Relaxed structures: RuNi3Ge2Si2

A uniaxial stress strained RuNi3Ge2Si2 along [010]. Positive strain is tensile. Indices refer to the conventional cell of the ordered crystal (Amm2). On the tetragonal axes of the simpler crystal in which Ru and Ni aren't told apart, [010] is of the type <100>. The atoms and the rest of the lattice relaxed, so that the only stress is the imposed one.

RuNi3Ge2Si2 (Amm2), relaxed in r2SCAN (VASP):
{"group": "Amm2", "cell": {"a": 3.075, "b": 6.732, "c": 9.719}, "sites": [["Ge", "4d", 0, 0.2453, 0.6726], ["Ni", "2b", 0.5, 0, 0.5798], ["Ni", "4d", 0, 0.235, 0.4166], ["Ru", "2b", 0.5, 0, 0.076], ["Si", "2b", 0.5, 0, 0.3335], ["Si", "2b", 0.5, 0, 0.8325]]}

RuNi3Ge2Si2 (Amm2), relaxed in PBEsol (VASP):
{"group": "Amm2", "cell": {"a": 3.05, "b": 6.721, "c": 9.73}, "sites": [["Ge", "4d", 0, 0.2447, 0.6725], ["Ni", "2b", 0.5, 0, 0.5783], ["Ni", "4d", 0, 0.2369, 0.417], ["Ru", "2b", 0.5, 0, 0.0764], ["Si", "2b", 0.5, 0, 0.3333], ["Si", "2b", 0.5, 0, 0.8332]]}

RuNi3Ge2Si2 (Amm2), -2% uniaxial strain along [010], relaxed in r2SCAN (VASP):
{"group": "Amm2", "cell": {"a": 3.124, "b": 6.597, "c": 9.748}, "sites": [["Ge", "4d", 0, 0.2445, 0.6731], ["Ni", "2b", 0.5, 0, 0.5805], ["Ni", "4d", 0, 0.2312, 0.4165], ["Ru", "2b", 0.5, 0, 0.0751], ["Si", "2b", 0.5, 0, 0.3324], ["Si", "2b", 0.5, 0, 0.8328]]}

RuNi3Ge2Si2 (Amm2), -2% uniaxial strain along [010], relaxed in PBEsol (VASP):
{"group": "Amm2", "cell": {"a": 3.098, "b": 6.586, "c": 9.76}, "sites": [["Ge", "4d", 0, 0.244, 0.673], ["Ni", "2b", 0.5, 0, 0.5789], ["Ni", "4d", 0, 0.2333, 0.4169], ["Ru", "2b", 0.5, 0, 0.0755], ["Si", "2b", 0.5, 0, 0.3322], ["Si", "2b", 0.5, 0, 0.8335]]}

RuNi3Ge2Si2 (Amm2), -1% uniaxial strain along [010], relaxed in r2SCAN (VASP):
{"group": "Amm2", "cell": {"a": 3.099, "b": 6.664, "c": 9.735}, "sites": [["Ge", "4d", 0, 0.2449, 0.6728], ["Ni", "2b", 0.5, 0, 0.5802], ["Ni", "4d", 0, 0.2332, 0.4165], ["Ru", "2b", 0.5, 0, 0.0755], ["Si", "2b", 0.5, 0, 0.333], ["Si", "2b", 0.5, 0, 0.8327]]}

RuNi3Ge2Si2 (Amm2), -1% uniaxial strain along [010], relaxed in PBEsol (VASP):
{"group": "Amm2", "cell": {"a": 3.073, "b": 6.653, "c": 9.745}, "sites": [["Ge", "4d", 0, 0.2444, 0.6727], ["Ni", "2b", 0.5, 0, 0.5785], ["Ni", "4d", 0, 0.2352, 0.417], ["Ru", "2b", 0.5, 0, 0.0759], ["Si", "2b", 0.5, 0, 0.3328], ["Si", "2b", 0.5, 0, 0.8334]]}

RuNi3Ge2Si2 (Amm2), +1% uniaxial strain along [010], relaxed in r2SCAN (VASP):
{"group": "Amm2", "cell": {"a": 3.056, "b": 6.798, "c": 9.7}, "sites": [["Ge", "4d", 0, 0.2457, 0.6722], ["Ni", "2b", 0.5, 0, 0.5796], ["Ni", "4d", 0, 0.2363, 0.4166], ["Ru", "2b", 0.5, 0, 0.0763], ["Si", "2b", 0.5, 0, 0.334], ["Si", "2b", 0.5, 0, 0.8323]]}

RuNi3Ge2Si2 (Amm2), +1% uniaxial strain along [010], relaxed in PBEsol (VASP):
{"group": "Amm2", "cell": {"a": 3.031, "b": 6.788, "c": 9.71}, "sites": [["Ge", "4d", 0, 0.2451, 0.6722], ["Ni", "2b", 0.5, 0, 0.5781], ["Ni", "4d", 0, 0.238, 0.4171], ["Ru", "2b", 0.5, 0, 0.0767], ["Si", "2b", 0.5, 0, 0.3338], ["Si", "2b", 0.5, 0, 0.8329]]}

RuNi3Ge2Si2 (Amm2), +2% uniaxial strain along [010], relaxed in r2SCAN (VASP):
{"group": "Amm2", "cell": {"a": 3.04, "b": 6.866, "c": 9.68}, "sites": [["Ge", "4d", 0, 0.2461, 0.672], ["Ni", "2b", 0.5, 0, 0.5795], ["Ni", "4d", 0, 0.2373, 0.4167], ["Ru", "2b", 0.5, 0, 0.0766], ["Si", "2b", 0.5, 0, 0.3345], ["Si", "2b", 0.5, 0, 0.832]]}

RuNi3Ge2Si2 (Amm2), +2% uniaxial strain along [010], relaxed in PBEsol (VASP):
{"group": "Amm2", "cell": {"a": 3.014, "b": 6.855, "c": 9.69}, "sites": [["Ge", "4d", 0, 0.2455, 0.6719], ["Ni", "2b", 0.5, 0, 0.5781], ["Ni", "4d", 0, 0.239, 0.4171], ["Ru", "2b", 0.5, 0, 0.0769], ["Si", "2b", 0.5, 0, 0.3342], ["Si", "2b", 0.5, 0, 0.8327]]}

RuNi3Ge2Si2 (Amm2), +2% uniaxial strain along [010], other dimensions held, relaxed in r2SCAN (VASP):
{"group": "Amm2", "cell": {"a": 3.075, "b": 6.866, "c": 9.72}, "sites": [["Ge", "4d", 0, 0.2465, 0.6718], ["Ni", "2b", 0.5, 0, 0.5803], ["Ni", "4d", 0, 0.2362, 0.4164], ["Ru", "2b", 0.5, 0, 0.0764], ["Si", "2b", 0.5, 0, 0.3346], ["Si", "2b", 0.5, 0, 0.8323]]}

RuNi3Ge2Si2 (Amm2), +2% uniaxial strain along [010], other dimensions held, relaxed in PBEsol (VASP):
{"group": "Amm2", "cell": {"a": 3.05, "b": 6.855, "c": 9.73}, "sites": [["Ge", "4d", 0, 0.2459, 0.6717], ["Ni", "2b", 0.5, 0, 0.5788], ["Ni", "4d", 0, 0.238, 0.4169], ["Ru", "2b", 0.5, 0, 0.0768], ["Si", "2b", 0.5, 0, 0.3343], ["Si", "2b", 0.5, 0, 0.833]]}
